Relaxed structures: PuAu5

In PuAu5, every Pu atom was replaced by Ca, Sr or La. Each began in the structure of PuAu5, and the atoms and the lattice relaxed within its symmetry.

PuAu5 (P6/mmm), spin-polarized, relaxed in PBEsol (our DFT code):
{"group": "P6/mmm", "cell": {"a": 5.494, "c": 4.612}, "sites": [["Au", "2c", "1/3", "2/3", 0], ["Au", "3g", 0, 0.5, 0.5], ["Pu", "1a", 0, 0, 0]]}

PuAu5 (P6/mmm), spin-polarized, relaxed in LDA (our DFT code):
{"group": "P6/mmm", "cell": {"a": 5.437, "c": 4.577}, "sites": [["Au", "2c", "1/3", "2/3", 0], ["Au", "3g", 0, 0.5, 0.5], ["Pu", "1a", 0, 0, 0]]}

PuAu5 (P6/mmm), spin-polarized, relaxed in r2SCAN (our DFT code):
{"group": "P6/mmm", "cell": {"a": 5.554, "c": 4.675}, "sites": [["Au", "2c", "1/3", "2/3", 0], ["Au", "3g", 0, 0.5, 0.5], ["Pu", "1a", 0, 0, 0]]}

PuAu5 (P6/mmm), spin-polarized, relaxed in SCAN+rVV10 (VASP):
{"group": "P6/mmm", "cell": {"a": 5.474, "c": 4.603}, "sites": [["Au", "2c", "1/3", "2/3", 0], ["Au", "3g", 0, 0.5, 0.5], ["Pu", "1a", 0, 0, 0]]}

CaAu5 (P6/mmm), relaxed in SCAN+rVV10 (VASP):
{"group": "P6/mmm", "cell": {"a": 5.478, "c": 4.593}, "sites": [["Au", "2c", "1/3", "2/3", 0], ["Au", "3g", 0, 0.5, 0.5], ["Ca", "1a", 0, 0, 0]]}

SrAu5 (P6/mmm), relaxed in SCAN+rVV10 (VASP):
{"group": "P6/mmm", "cell": {"a": 5.621, "c": 4.508}, "sites": [["Au", "2c", "1/3", "2/3", 0], ["Au", "3g", 0, 0.5, 0.5], ["Sr", "1a", 0, 0, 0]]}

LaAu5 (P6/mmm), relaxed in LDA (our DFT code):
{"group": "P6/mmm", "cell": {"a": 5.465, "c": 4.625}, "sites": [["Au", "2c", "1/3", "2/3", 0], ["Au", "3g", 0, 0.5, 0.5], ["La", "1a", 0, 0, 0]]}

LaAu5 (P6/mmm), relaxed in SCAN+rVV10 (VASP):
{"group": "P6/mmm", "cell": {"a": 5.501, "c": 4.657}, "sites": [["Au", "2c", "1/3", "2/3", 0], ["Au", "3g", 0, 0.5, 0.5], ["La", "1a", 0, 0, 0]]}

LaAu5 (P6/mmm), relaxed in HSE06 (our DFT code):
{"group": "P6/mmm", "cell": {"a": 5.551, "c": 4.763}, "sites": [["Au", "2c", "1/3", "2/3", 0], ["Au", "3g", 0, 0.5, 0.5], ["La", "1a", 0, 0, 0]]}

LaAu5 (P6/mmm), held on the lattice of PuAu5, relaxed in PBEsol (our DFT code):
{"group": "P6/mmm", "cell": {"a": 5.494, "c": 4.612}, "sites": [["Au", "2c", "1/3", "2/3", 0], ["Au", "3g", 0, 0.5, 0.5], ["La", "1a", 0, 0, 0]]}

LaAu5 (P6/mmm), held on the lattice of PuAu5, relaxed in r2SCAN (our DFT code):
{"group": "P6/mmm", "cell": {"a": 5.554, "c": 4.675}, "sites": [["Au", "2c", "1/3", "2/3", 0], ["Au", "3g", 0, 0.5, 0.5], ["La", "1a", 0, 0, 0]]}

LaAu5 (P6/mmm), held on the lattice of PuAu5, relaxed in SCAN+rVV10 (VASP):
{"group": "P6/mmm", "cell": {"a": 5.474, "c": 4.603}, "sites": [["Au", "2c", "1/3", "2/3", 0], ["Au", "3g", 0, 0.5, 0.5], ["La", "1a", 0, 0, 0]]}
